Relaxed structures: WTi3C4

One point defect at a time was put into WTi3C4: C vacancy (next to 6 Ti); C vacancy (next to 3 Ti and 3 W); W vacancy. The perfect cell has 32 atoms. Its lattice was held, and the atoms relaxed.

A neutral C vacancy (next to 6 Ti) in WTi3C4 (R-3m), 32-atom cell, relaxed in PBEsol (Quantum ESPRESSO):
{"group": "R3m", "cell": {"a": 6.077, "c": 29.903}, "sites": [["C", "3a", 0, 0, 0.1247], ["C", "3a", 0, 0, 0.3742], ["C", "3a", 0, 0, 0.8758], ["C", "9b", 0.0002, 0.5001, 0.125], ["C", "9b", 0.002, 0.501, 0.3746], ["C", "9b", 0.1667, 0.3335, 0.9585], ["C", "9b", 0.1671, 0.3342, 0.2091], ["Ti", "3a", 0, 0, 0.2515], ["Ti", "3a", 0, 0, 0.7482], ["Ti", "3a", 0, 0, 0.9992], ["Ti", "9b", 0.0016, 0.5008, 0.7495], ["Ti", "9b", 0.0103, 0.5051, 0.0011], ["Ti", "9b", 0.1725, 0.345, 0.5819], ["W", "3a", 0, 0, 0.501], ["W", "9b", 0.1683, 0.3366, 0.8336]]}

A neutral C vacancy (next to 3 Ti and 3 W) in WTi3C4 (R-3m), 32-atom cell, relaxed in PBEsol (Quantum ESPRESSO):
{"group": "R3m", "cell": {"a": 6.077, "c": 29.903}, "sites": [["C", "3a", 0, 0, 0.1236], ["C", "3a", 0, 0, 0.625], ["C", "3a", 0, 0, 0.875], ["C", "9b", 0.001, 0.5005, 0.8749], ["C", "9b", 0.0018, 0.5009, 0.1247], ["C", "9b", 0.1671, 0.3342, 0.7089], ["C", "9b", 0.1673, 0.3347, 0.9587], ["Ti", "3a", 0, 0, 0.2492], ["Ti", "3a", 0, 0, 0.4989], ["Ti", "3a", 0, 0, 0.75], ["Ti", "9b", 0.0019, 0.501, 0.5003], ["Ti", "9b", 0.0091, 0.5046, 0.7513], ["Ti", "9b", 0.1672, 0.3345, 0.5827], ["W", "3a", 0, 0, 0.0014], ["W", "9b", 0.1718, 0.3435, 0.3323]]}

A neutral W vacancy in WTi3C4 (R-3m), 32-atom cell, relaxed in PBEsol (Quantum ESPRESSO):
{"group": "R-3m", "cell": {"a": 6.077, "c": 29.903}, "sites": [["C", "6c", 0, 0, 0.1243], ["C", "6c", 0, 0, 0.375], ["C", "18h", 0.0004, 0.5002, 0.125], ["C", "18h", 0.0074, 0.5037, 0.3747], ["Ti", "3b", 0, 0, 0.5], ["Ti", "6c", 0, 0, 0.2483], ["Ti", "9d", 0, 0.5, 0.5], ["Ti", "18h", 0.0031, 0.5015, 0.749], ["W", "9e", 0, 0.5, 0]]}
